Relaxed structures: Ru6Pt

Films of Ru6Pt with (11-20) faces were cut to different thicknesses. Each has the bulk's composition, and bare surfaces. Indices refer to the conventional cell of the ordered crystal (R-3m). On the cubic axes of the simpler crystal in which Ru and Pt aren't told apart, (11-20) is of the type {110}. The in-plane lattice was held at the bulk's, and all atoms relaxed.

Ru6Pt (R-3m), relaxed in PBEsol:
{"group": "R-3m", "cell": {"a": 2.676, "c": 46.073}, "sites": [["Pt", "3b", 0, 0, 0.5], ["Ru", "6c", 0, 0, 0.0711], ["Ru", "6c", 0, 0, 0.2164], ["Ru", "6c", 0, 0, 0.3569]]}

The (11-20) surface of Ru6Pt (R-3m), 4.0 Å film, relaxed in r2SCAN:
21
Lattice="15.5157 0.0014 0 -0.466 4.6322 0 0 0 15.6763" pbc="T T F"
Pt 7.758 0.001 6.492
Ru 14.324 0.634 6.626
Ru 5.355 1.308 6.622
Ru 11.999 2.08 6.631
Ru 3.05 2.553 6.631
Ru 9.695 3.326 6.622
Ru 0.726 3.999 6.626
Ru 3.351 0.259 7.838
Ru 10.003 1.071 7.838
Ru 0.848 1.665 7.838
Pt 7.525 2.317 7.838
Ru 14.202 2.969 7.838
Ru 5.047 3.562 7.838
Ru 11.699 4.374 7.838
Ru 11.999 2.08 9.045
Ru 3.05 2.553 9.045
Ru 14.324 0.634 9.051
Ru 5.355 1.308 9.054
Ru 9.695 3.326 9.054
Ru 0.726 3.999 9.051
Pt 7.758 0.001 9.184

The (11-20) surface of Ru6Pt (R-3m), 4.0 Å film, relaxed in PBEsol:
21
Lattice="15.4354 0 0 -0.464 4.6122 0 0 0 15.6763" pbc="T T F"
Pt 7.718 0 6.506
Ru 14.254 0.637 6.628
Ru 5.328 1.3 6.625
Ru 11.935 2.058 6.633
Ru 3.036 2.554 6.633
Ru 9.644 3.313 6.625
Ru 0.718 3.975 6.628
Ru 3.324 0.267 7.838
Ru 9.935 1.056 7.838
Ru 0.858 1.658 7.838
Pt 7.486 2.306 7.838
Ru 14.113 2.954 7.838
Ru 5.036 3.556 7.838
Ru 11.648 4.345 7.838
Ru 14.254 0.637 9.048
Ru 11.935 2.058 9.043
Ru 3.036 2.554 9.043
Ru 0.718 3.975 9.048
Ru 5.328 1.3 9.051
Ru 9.644 3.313 9.051
Pt 7.718 0 9.171

The (11-20) surface of Ru6Pt (R-3m), 5.4 Å film, relaxed in r2SCAN:
28
Lattice="15.5157 0.0014 0 -0.466 4.6322 0 0 0 17.0144" pbc="T T F"
Pt 7.758 0.001 6.503
Ru 14.343 0.655 6.693
Ru 5.287 1.35 6.693
Ru 12.017 1.988 6.697
Ru 3.033 2.645 6.697
Ru 9.763 3.283 6.693
Ru 0.707 3.978 6.693
Ru 3.297 0.339 7.738
Ru 9.91 1.014 7.732
Ru 0.926 1.667 7.74
Pt 7.525 2.317 7.685
Ru 14.123 2.967 7.74
Ru 5.139 3.619 7.732
Ru 11.753 4.295 7.738
Pt 7.758 0.001 9.329
Ru 14.356 0.651 9.275
Ru 5.372 1.303 9.282
Ru 11.986 1.979 9.276
Ru 3.064 2.655 9.276
Ru 9.677 3.33 9.282
Ru 0.693 3.983 9.275
Ru 3.266 0.329 10.318
Ru 9.996 0.967 10.321
Ru 0.94 1.662 10.321
Ru 14.11 2.971 10.321
Ru 5.054 3.666 10.321
Ru 11.784 4.304 10.318
Pt 7.525 2.317 10.511

The (11-20) surface of Ru6Pt (R-3m), 5.4 Å film, relaxed in PBEsol:
28
Lattice="15.4354 0 0 -0.464 4.6122 0 0 0 17.0144" pbc="T T F"
Pt 7.718 0 6.517
Ru 14.271 0.651 6.696
Ru 5.271 1.34 6.693
Ru 11.954 1.977 6.695
Ru 3.017 2.636 6.695
Ru 9.7 3.272 6.693
Ru 0.701 3.961 6.696
Ru 9.86 1.008 7.748
Pt 7.486 2.306 7.699
Ru 5.112 3.604 7.748
Ru 3.281 0.337 7.751
Ru 0.925 1.66 7.752
Ru 14.047 2.952 7.752
Ru 11.69 4.275 7.751
Pt 7.718 0 9.315
Ru 14.279 0.646 9.262
Ru 5.344 1.298 9.267
Ru 11.922 1.969 9.263
Ru 3.049 2.643 9.263
Ru 9.628 3.314 9.267
Ru 0.693 3.966 9.262
Ru 3.249 0.329 10.319
Ru 9.933 0.966 10.322
Ru 0.933 1.655 10.318
Ru 14.039 2.957 10.318
Ru 5.039 3.646 10.322
Ru 11.722 4.283 10.319
Pt 7.486 2.306 10.498

The (11-20) surface of Ru6Pt (R-3m), 6.7 Å film, relaxed in r2SCAN:
35
Lattice="15.5157 0.0014 0 -0.466 4.6322 0 0 0 18.3526" pbc="T T F"
Pt 7.758 0.001 6.473
Ru 5.332 1.288 6.647
Ru 12.015 2.027 6.649
Ru 3.035 2.607 6.649
Ru 9.717 3.346 6.647
Ru 14.35 0.67 6.657
Ru 0.7 3.964 6.657
Pt 7.525 2.317 7.71
Ru 3.301 0.315 7.756
Ru 9.972 1.047 7.781
Ru 0.905 1.647 7.778
Ru 14.144 2.987 7.778
Ru 5.077 3.586 7.781
Ru 11.748 4.319 7.756
Pt 7.758 0.001 9.176
Ru 14.365 0.662 9.176
Ru 5.324 1.299 9.176
Ru 11.949 2.019 9.176
Ru 3.1 2.615 9.176
Ru 9.725 3.335 9.176
Ru 0.685 3.972 9.176
Ru 3.301 0.315 10.597
Ru 9.972 1.047 10.572
Ru 0.905 1.647 10.575
Pt 7.525 2.317 10.642
Ru 14.144 2.987 10.575
Ru 5.077 3.586 10.572
Ru 11.748 4.319 10.597
Ru 14.35 0.67 11.696
Ru 5.332 1.288 11.706
Ru 12.015 2.027 11.703
Ru 3.035 2.607 11.703
Ru 9.717 3.346 11.706
Ru 0.7 3.964 11.696
Pt 7.758 0.001 11.879

The (11-20) surface of Ru6Pt (R-3m), 6.7 Å film, relaxed in PBEsol:
35
Lattice="15.4354 0 0 -0.464 4.6122 0 0 0 18.3526" pbc="T T F"
Pt 7.718 0 6.491
Ru 14.275 0.67 6.663
Ru 5.309 1.283 6.65
Ru 11.951 2.011 6.656
Ru 3.02 2.601 6.656
Ru 9.663 3.329 6.65
Ru 0.696 3.942 6.663
Pt 7.486 2.306 7.724
Ru 3.278 0.319 7.77
Ru 9.909 1.039 7.794
Ru 0.91 1.636 7.793
Ru 14.061 2.976 7.793
Ru 5.062 3.574 7.794
Ru 11.693 4.293 7.77
Pt 7.718 0 9.176
Ru 14.286 0.659 9.176
Ru 5.304 1.292 9.176
Ru 11.892 2.002 9.176
Ru 3.079 2.61 9.176
Ru 9.667 3.321 9.176
Ru 0.685 3.953 9.176
Ru 3.278 0.319 10.583
Ru 9.909 1.039 10.559
Ru 0.91 1.636 10.559
Pt 7.486 2.306 10.628
Ru 14.061 2.976 10.559
Ru 5.062 3.574 10.559
Ru 11.693 4.293 10.583
Ru 14.275 0.67 11.689
Ru 5.309 1.283 11.702
Ru 11.951 2.011 11.697
Ru 3.02 2.601 11.697
Ru 9.663 3.329 11.702
Ru 0.696 3.942 11.689
Pt 7.718 0 11.861
